V2CrRuN4 (P3m1)

V2CrRuN4 was built from Mo2CrRuN4 (P3m1; itself made from MoN by substitution) by replacing Mo by V.

We optimised the atoms and lattice with plane-wave r2SCAN in VASP, keeping the symmetry. We then ran RPA@r2SCAN (VASP) on the result. For comparison we relaxed it with PBEsol (VASP).

Computing times, on virtual CPUs of a shared Intel Xeon server
Method | k-points | One run
r2SCAN (VASP) | 15×15×3 | 5.1 min on 1 CPU
PBEsol (VASP) | 15×15×3 | 2.2 min on 1 CPU
rMS-RPBEl (VASP) | 15×15×3 | 5.6 min on 1 CPU
RPA@r2SCAN (VASP) | n/a | 45 min on 16 CPUs
One run is the wall time to compute the 8-atom cell from scratch, at fixed geometry with those k-points, plus any analysis of its bands, orbitals and charges, which differs between methods. The RPA's time for a cell covers about twenty starts of its program, on the primitive cell and several k-meshes, which count as one run.

The properties listed below are for a state with no moment on Cr. The RPA's numerical error is about 5 meV per atom in a crystal with a clear gap and 15 in one without, or at times three times that, so it doesn't resolve smaller differences. Its formation energies count from magnetic elements whose own energies can be 0.1 to 0.2 eV per atom off. The density of states is a broadened average over interpolated bands, and can be 20% or more from the value at the Fermi level itself.

Formation energy (eV/atom): r2SCAN gives −0.630, PBEsol gives −0.737, RPA@r2SCAN gives −0.506
Volume per atom (Å³): r2SCAN gives 8.71, PBEsol gives 8.51
Density of states at E_F (states/eV per atom): r2SCAN gives 0.60, PBEsol gives 0.60

It has no band gap in r2SCAN, and the states at the Fermi level are mainly V d, Ru d and Cr d.

At 0 K, the machine-learned potential SevenNet-0 finds it unstable, with imaginary vibration at the zone centre (down to 101i cm⁻¹).

The crystal is trigonal (P3m1). Its primitive cell in JSON:
{"lattice_angstrom": [[2.7537, 0.0, 0.0], [-1.3769, 2.3848, 0.0], [0.0, 0.0, 10.6127]], "species": ["N", "N", "N", "N", "Cr", "V", "V", "Ru"], "fractional": [[0.3333, 0.6667, 0.3604], [0.6667, 0.3333, 0.6388], [0.6667, 0.3333, 0.8777], [0.3333, 0.6667, 0.125], [0.0, 0.0, 0.245], [0.0, 0.0, 0.7529], [0.0, 0.0, 0.0019], [0.0, 0.0, 0.4984]]}